Relaxed structures: TaWS2Se2

Hydrostatic pressure was applied to TaWS2Se2. The atoms and the lattice relaxed at each pressure.

TaWS2Se2 (P3m1), at 2 GPa, relaxed in PBE+D3(BJ) (VASP):
{"group": "P3m1", "cell": {"a": 3.268, "c": 12.101}, "sites": [["S", "1b", "1/3", "2/3", 0.6206], ["S", "1c", "2/3", "1/3", 0.1156], ["Se", "1b", "1/3", "2/3", 0.8859], ["Se", "1c", "2/3", "1/3", 0.3884], ["Ta", "1b", "1/3", "2/3", 0.244], ["W", "1c", "2/3", "1/3", 0.7455]]}

TaWS2Se2 (P3m1), at 4 GPa, relaxed in PBE+D3(BJ) (VASP):
{"group": "P3m1", "cell": {"a": 3.248, "c": 11.924}, "sites": [["S", "1b", "1/3", "2/3", 0.6184], ["S", "1c", "2/3", "1/3", 0.1136], ["Se", "1b", "1/3", "2/3", 0.888], ["Se", "1c", "2/3", "1/3", 0.3906], ["Ta", "1b", "1/3", "2/3", 0.244], ["W", "1c", "2/3", "1/3", 0.7453]]}

TaWS2Se2 (P3m1), at 6 GPa, relaxed in PBE+D3(BJ) (VASP):
{"group": "P3m1", "cell": {"a": 3.23, "c": 11.784}, "sites": [["S", "1b", "1/3", "2/3", 0.6166], ["S", "1c", "2/3", "1/3", 0.1119], ["Se", "1b", "1/3", "2/3", 0.8897], ["Se", "1c", "2/3", "1/3", 0.3925], ["Ta", "1b", "1/3", "2/3", 0.2441], ["W", "1c", "2/3", "1/3", 0.7451]]}
